Trigonal NaLi2Bi from first principles

This crystal was built from NaLi2As (R3m) by replacing As by Bi.

The geometry is from PBEsol (VASP, 520 eV cutoff) under symmetry constraints. Single-point runs followed with the hybrid HSE06 (VASP). Values from the machine-learned potential PET-OMat-S and r2SCAN (VASP) follow a separate relaxation.

Computing times, on virtual CPUs of a shared Intel Xeon server
Method | k-points | One run
PBEsol (VASP) | 8×8×8 | 40 s on 1 CPU
r2SCAN (VASP) | 8×8×8 | 2.6 min on 1 CPU
B3PW91 (VASP) | 5×5×5 | 6 min on 2 CPUs
HSE06 (VASP) | 5×5×5 | 5.8 min on 2 CPUs
PET-OMat-S | n/a | under 1 s on 1 CPU
One run is the wall time to compute the 4-atom cell from scratch, at fixed geometry with those k-points, plus any analysis of its bands, orbitals and charges, which differs between methods.

Spin-orbit coupling is left out of the properties listed below, though the crystal holds Bi.

Property | Method and value
Band gap (eV) | PBEsol gives 0.00, HSE06 gives 0.49, r2SCAN gives 0.49
Formation energy (eV/atom) | PBEsol gives −0.435, PET-OMat-S gives −0.418, r2SCAN gives −0.548
Volume per atom (Å³) | PBEsol gives 25.61, PET-OMat-S gives 26.89, r2SCAN gives 26.17
Bulk modulus (GPa) | PBEsol gives 16, PET-OMat-S gives 15
Harmonic-mean electron mass (m_e) | r2SCAN gives 0.100
Shear modulus (GPa) | PBEsol gives 12, PET-OMat-S gives 12
Debye temperature from elasticity (K) | PBEsol gives 195, PET-OMat-S gives 191
Highest TO phonon at Γ (cm⁻¹) | PBEsol gives 371, PET-OMat-S gives 361

It has no band gap in PBEsol. The hybrid B3PW91 in the program VASP disagrees on the band gap, giving 0.90 eV.

At 0 K, PBEsol finds no imaginary vibration at the zone centre.

The crystal is trigonal (R3m). Its primitive cell in extended XYZ format, in Å:
4
Lattice="4.8035 0 0 -2.4018 -4.16 0 0 2.7733 -5.1256" pbc="T T T"
Li 0 0 -2.936
Li 0 -2.773 -2.133
Na 0 0 -0.003
Bi 2.402 -1.387 -1.958